Trigonal La2PtSiO6 from first principles

The starting structure is that of LaNiO3 (R-3c), with Ni replaced by equal parts of Pt and Si in one ordered arrangement.

PBEsol: plane-wave DFT (VASP), gave the structure
MACE-MPA-0: machine-learned potential, relaxed for itself

Computing times, on virtual CPUs of a shared server
Method | k-points | One run
PBEsol (VASP) | 7×7×7 | 3.3 min on 2 CPUs
r2SCAN+rVV10 (VASP) | 7×7×7 | 9 min on 2 CPUs
MACE-MPA-0 | n/a | under 1 s on 1 CPU
One run is the wall time to compute the 10-atom cell from scratch, at fixed geometry with those k-points, plus any analysis of its bands, orbitals and charges, which differs between methods.

The density of states is a broadened average over interpolated bands, and can be 20% or more from the value at the Fermi level itself.

data_La2PtSiO6
_symmetry_space_group_name_H-M 'R-3'
_symmetry_Int_Tables_number 148
_cell_length_a 5.686
_cell_length_b 5.686
_cell_length_c 12.828
_cell_angle_alpha 90
_cell_angle_beta 90
_cell_angle_gamma 120
loop_
_atom_site_label
_atom_site_fract_x
_atom_site_fract_y
_atom_site_fract_z
O1 0.0479 0.4417 0.2474
Si1 0 0 0.5
La1 0 0 0.2517
Pt1 0 0 0

At 0 K, MACE-MPA-0 finds it unstable, with imaginary vibration at the zone centre (down to 77i cm⁻¹).

Method | Formation energy (eV/atom) | Volume per atom (Å³) | Density of states at E_F (states/eV per atom)
PBEsol | −2.498 | 11.97 | 0.77
MACE-MPA-0 | −2.570 | 12.65 | n/a

It has no band gap in PBEsol, and the states at the Fermi level are mainly Pt d and O p.